Sn2Ge2Te5Se3 (P1)

This crystal was derived from SnGeSe4 (P-42c) by replacing 62.5% of the Se by Te in an ordered pattern.

Method
The geometry is from PBEsol (our DFT code, 420 eV cutoff). Single-point runs followed with the hybrid HSE06 (VASP). Values from the machine-learned potential PET-MAD-S 1.6 follow a separate relaxation.

Computing times, on virtual CPUs of a shared Intel Xeon server
Method | k-points | One run
PBEsol (our DFT code) | 5×5×3 | 3.9 min on 2 CPUs
r2SCAN (our DFT code) | 5×5×3 | 3.1 min on 4 CPUs
OFR2 (VASP) | 5×5×3 | not given
HSE06 (VASP) | 3×3×2 | not given
HISS (our DFT code) | 3×3×2 | 4 min on 4 CPUs
PET-MAD-S 1.6 | n/a | under 1 s on 1 CPU
One run is the wall time to compute the 12-atom cell from scratch, at fixed geometry with those k-points, plus any analysis of its bands, orbitals and charges, which differs between methods. Semilocal runs correct the energies, forces and stresses of HSE06 (VASP) and HISS (our DFT code) for a coarse k-mesh, and a single run's time leaves them out.

Spin-orbit coupling is left out of the properties listed below, though the crystal holds Te. The HSE06 k-mesh is coarse, which can put its gap about 0.1 eV off.

Structure
Triclinic, P1 (No. 1), with a = 5.909 Å, b = 5.982 Å, c = 10.847 Å, α = 91.5°, β = 90.6°, γ = 90.6°
Ge (0.995, 0.508, 0.2499), (0.492, 0.995, 0.7574)
Te (0.738, 0.283, 0.6410), (0.277, 0.282, 0.3837), (0.292, 0.694, 0.6143), (0.701, 0.296, 0.1083), (0.289, 0.742, 0.1305)
Se (0.731, 0.725, 0.3673), (0.279, 0.251, 0.8818), (0.720, 0.740, 0.8701)
Sn (0.995, 0.999, 0.9945), (0.991, 0.983, 0.5013)

Properties
Band gap (eV): HSE06 gives 0.32
Formation energy (eV/atom): PBEsol gives −0.083, PET-MAD-S 1.6 gives −0.183
Volume per atom (Å³): PBEsol gives 31.94, PET-MAD-S 1.6 gives 33.92
Bulk modulus (GPa): PET-MAD-S 1.6 gives 21

The hybrid HISS in our DFT code disagrees on the band gap, giving 1.08 eV.

Stability
At 0 K, PBEsol finds no imaginary vibration at the zone centre. Its PBEsol energy of mixing from SnGeSe4 and SnGeTe4 in the P-42c structure is +5 meV/atom.